Monoclinic Ag4CoO3 from first principles

The starting structure is that of Na4FeO3 (Cc), with Fe replaced by Co, and Na replaced by Ag.

Method
VASP relaxed the atoms and the lattice in PBE+U, with PBE PAW potentials (O, Co, Ag), a 520 eV cutoff, Gaussian smearing of 0.05 eV, U = 3.32 eV on Co d and 5×5×3 k-points along the computed cell's own vectors. r2SCAN was run once at that geometry, with no U, from the same starting spins. The spins are collinear and spin–orbit coupling is left out, so no moment has an orbital part. An atom's moment is the part within a sphere round it, so the atoms' moments needn't add up to the cell's. In a test, such moments on V to Ni lay typically 0.2 to 0.4 μB from measured ordered moments. In a test, a search of spin orders like the one below ended with antiparallel spins for three in four known antiferromagnets, and with parallel ones for seven in eight ferromagnets.

Computing times, on virtual CPUs of a shared Intel Xeon server
Method | k-points | Work | Runs | Total CPU time
PBE+U (VASP) | 5×5×3 | 1 cell of 16 atoms, relaxed | 15 | 5.3 h
r2SCAN (VASP) | 5×5×3 | 1 cell of 16 atoms, fixed geometry | 1 | 47 min
A total includes any relaxation, mostly from another method's geometry, and further runs for band edges, spin states, other properties or references, whose cells and meshes can differ.

In a metal, r2SCAN tends to overstate moments. The PBE+U formation energy is against the pure elements, each relaxed by the same method but with no U on Co. It includes the fitted corrections of Wang et al. (2021) that the Materials Project uses: −0.687 eV for each O and −1.638 eV for each Co. In a test on known compounds, such values lay typically 0.05 eV per atom from measured enthalpies, and over 0.18 in one case of ten. It doesn't show whether the crystal is stable against other compounds.

Structure
The crystal is monoclinic (Cc). Its 16-atom cell in JSON:
{"lattice_angstrom": [[5.4603, -2.8786, -0.1361], [5.4603, 2.8786, -0.1361], [-3.5334, 0.0, 7.7465]], "species": ["O", "O", "O", "O", "O", "O", "Co", "Co", "Ag", "Ag", "Ag", "Ag", "Ag", "Ag", "Ag", "Ag"], "fractional": [[0.8615, 0.0033, 0.793], [0.2771, 0.3937, 0.5863], [0.3937, 0.2771, 0.0863], [0.0033, 0.8615, 0.293], [0.582, 0.7347, 0.3796], [0.7347, 0.582, 0.8796], [0.5924, 0.3455, 0.7424], [0.3455, 0.5924, 0.2424], [0.2951, 0.9104, 0.9302], [0.8677, 0.0191, 0.0572], [0.9104, 0.2951, 0.4302], [0.1489, 0.3863, 0.807], [0.3863, 0.1489, 0.307], [0.798, 0.5658, 0.1558], [0.0191, 0.8677, 0.5572], [0.5658, 0.798, 0.6558]]}

Spin moments in μB, in the same order of atoms:
PBE+U: 0.07 0.14 0.14 0.07 0.08 0.08 2.60 2.60 0.01 0.01 0.01 0.02 0.02 0.00 0.01 0.00
r2SCAN: 0.11 0.20 0.20 0.11 0.12 0.12 2.56 2.56 0.01 0.01 0.01 0.02 0.02 0.01 0.01 0.01

Results
Net spin moment of the 16-atom cell: PBE+U gives 5.98 μB, r2SCAN gives 6.14 μB
Formation energy: PBE+U gives −0.421 eV/atom
Volume: PBE+U gives 15.05 Å³ per atom

In PBE+U the state given has parallel spins, and no gap or one of under 0.1 eV. Its spins started with sizes of 4 μB on Co. The crystal was first relaxed from a start with parallel spins, and one other pattern of signs was then tried at that geometry. The first state is the one given. The other had antiparallel spins that cancel, and lay 2 meV per atom of Co above it. So small a difference leaves the true order open. The relaxation kept the symmetry of the atoms and their starting spins. Any distortions of under 0.02 Å were then averaged out.